Computed properties of Sc2Pd3PtZn3 (Cm)

Sc2Pd3PtZn3 was derived from Sc2Pt4Zn3 (C2/m) by replacing 75% of the Pt by Pd in an ordered pattern.

r2SCAN: meta-GGA DFT (VASP), gave the structure
PBEsol: plane-wave DFT (VASP), relaxed for itself
PET-OMat-S: machine-learned potential, relaxed for itself

Computing times, on virtual CPUs of a shared Intel Xeon server
Method | k-points | One run
r2SCAN (VASP) | 8×8×4 | 3.1 min on 8 CPUs
PBEsol (VASP) | 8×8×4 | 2.5 min on 2 CPUs
PET-OMat-S | n/a | under 1 s on 1 CPU
One run is the wall time to compute the 9-atom cell from scratch, at fixed geometry with those k-points, plus any analysis of its bands, orbitals and charges, which differs between methods.

Optical values are for the mean permittivity over polarisations, from direct transitions, broadened by 0.1 eV or more, and lack excitons, local fields and phonons. They have a k-mesh of their own (12×12×6), which can leave them a few per cent off. Free electrons have Gaussian fillings of 0.2 eV here, and an assumed damping of 0.1 eV. In tests on known metals, the reflectance of orange or red light was typically 5 points off, but up to 30 in coloured ones such as copper and gold. In tests on known crystals, the index and extinction at 193 nm were typically 0.1 off, and at times 0.6. The density of states is a broadened average over interpolated bands, and can be 20% or more from the value at the Fermi level itself.

Property | Method and value
Formation energy (eV/atom) | r2SCAN gives −0.793, PBEsol gives −0.761, PET-OMat-S gives −0.759
Volume per atom (Å³) | r2SCAN gives 15.59, PBEsol gives 15.21, PET-OMat-S gives 15.98
Reflectance at 589 nm (%) | r2SCAN gives 57.5, PBEsol gives 55.6
Refractive index at 589 nm | r2SCAN gives 2.34, PBEsol gives 2.55
Extinction coefficient at 193 nm | r2SCAN gives 2.12, PBEsol gives 2.23
Bulk modulus (GPa) | PET-OMat-S gives 121
Density of states within 0.4 eV of E_F (states/eV per atom) | r2SCAN gives 0.33, PBEsol gives 0.35

It has no band gap in r2SCAN.

At 0 K, PET-OMat-S finds no imaginary vibration in a supercell of 72 atoms. Its r2SCAN energy of mixing from Sc2Pt4Zn3 and Sc2Pd4Zn3 in the C2/m structure is −10 meV/atom.

The crystal is monoclinic (Cm). Its primitive cell in POSCAR format:
Sc2Pd3PtZn3
1.0
4.1972 -2.0606 0.0865
4.1972 2.0606 0.0865
-2.0491 0 8.0667
Sc Zn Pd Pt
2 3 3 1
Direct
0.3202 0.3202 0.7779
0.68 0.68 0.2222
0.9992 0.9992 0.9995
0.3486 0.3486 0.4401
0.6522 0.6522 0.5601
0.0228 0.0228 0.3377
0.9777 0.9777 0.6613
0.3402 0.3402 0.1125
0.659 0.659 0.8886